Relaxed structures: Hf7Zr3

Films of Hf7Zr3 were cut with (001) or (100) faces. Each has the bulk's composition, and bare surfaces. Indices refer to the conventional cell of the ordered crystal (Immm). The in-plane lattice was held at the bulk's, and all atoms relaxed.

Hf7Zr3 (Immm), relaxed in r2SCAN:
{"group": "Immm", "cell": {"a": 4.879, "b": 6.226, "c": 14.8}, "sites": [["Hf", "2a", 0, 0, 0], ["Hf", "4j", 0, 0.5, 0.2013], ["Hf", "8l", 0, 0.2504, 0.3959], ["Zr", "2d", 0, 0.5, 0], ["Zr", "4i", 0, 0, 0.2014]]}

Hf7Zr3 (Immm), relaxed in PBEsol:
{"group": "Immm", "cell": {"a": 4.808, "b": 6.16, "c": 14.665}, "sites": [["Hf", "2a", 0, 0, 0], ["Hf", "4j", 0, 0.5, 0.2005], ["Hf", "8l", 0, 0.2503, 0.396], ["Zr", "2d", 0, 0.5, 0], ["Zr", "4i", 0, 0, 0.2006]]}

The (100) surface of Hf7Zr3 (Immm), 9.6 Å film, relaxed in r2SCAN:
40
Lattice="14.7995 0 0 0 6.226 0 0 0 20.2124" pbc="T T F"
Zr 4.42 3.113 6.432
Zr 10.379 3.113 6.432
Hf 4.419 0 6.456
Zr 7.4 0 6.518
Hf 10.381 0 6.456
Hf 7.4 3.113 6.59
Hf 1.577 1.555 6.685
Hf 13.223 1.555 6.685
Hf 1.577 4.671 6.685
Hf 13.223 4.671 6.685
Hf 5.818 1.556 8.697
Hf 8.981 1.556 8.697
Hf 5.818 4.67 8.697
Hf 8.981 4.67 8.697
Hf 0 0 8.843
Zr 2.906 0 8.875
Zr 11.893 0 8.875
Zr 0 3.113 8.879
Hf 2.912 3.113 8.866
Hf 11.888 3.113 8.866
Hf 4.488 0 11.347
Zr 7.4 0 11.333
Hf 10.311 0 11.347
Zr 4.493 3.113 11.337
Zr 10.306 3.113 11.337
Hf 7.4 3.113 11.37
Hf 1.582 1.557 11.516
Hf 13.218 1.557 11.516
Hf 1.582 4.669 11.516
Hf 13.218 4.669 11.516
Hf 5.823 1.558 13.527
Hf 8.977 1.558 13.527
Hf 5.823 4.668 13.527
Hf 8.977 4.668 13.527
Hf 0 0 13.623
Zr 0 3.113 13.694
Zr 2.979 0 13.78
Zr 11.82 0 13.78
Hf 2.981 3.113 13.756
Hf 11.819 3.113 13.756

The (100) surface of Hf7Zr3 (Immm), 9.6 Å film, relaxed in PBEsol:
40
Lattice="14.6655 0 0 0 6.1604 0 0 0 20.2124" pbc="T T F"
Hf 4.382 0 6.499
Hf 10.284 0 6.499
Zr 4.38 3.08 6.487
Zr 10.285 3.08 6.487
Zr 7.333 0 6.564
Hf 7.333 3.08 6.618
Hf 1.558 1.539 6.736
Hf 13.108 1.539 6.736
Hf 1.558 4.622 6.736
Hf 13.108 4.622 6.736
Hf 5.77 1.539 8.718
Hf 8.896 1.539 8.718
Hf 5.77 4.622 8.718
Hf 8.896 4.622 8.718
Hf 0 0 8.887
Zr 2.883 0 8.888
Zr 11.783 0 8.888
Zr 0 3.08 8.924
Hf 2.885 3.08 8.881
Hf 11.78 3.08 8.881
Hf 4.447 0 11.331
Zr 7.333 0 11.288
Hf 10.218 0 11.331
Zr 4.45 3.08 11.325
Hf 7.333 3.08 11.325
Zr 10.215 3.08 11.325
Hf 1.563 1.541 11.494
Hf 13.102 1.541 11.494
Hf 1.563 4.619 11.494
Hf 13.102 4.619 11.494
Hf 5.775 1.541 13.477
Hf 8.89 1.541 13.477
Hf 5.775 4.619 13.477
Hf 8.89 4.619 13.477
Hf 0 0 13.594
Zr 0 3.08 13.648
Zr 2.952 0 13.725
Zr 11.713 0 13.725
Hf 2.951 3.08 13.714
Hf 11.714 3.08 13.714
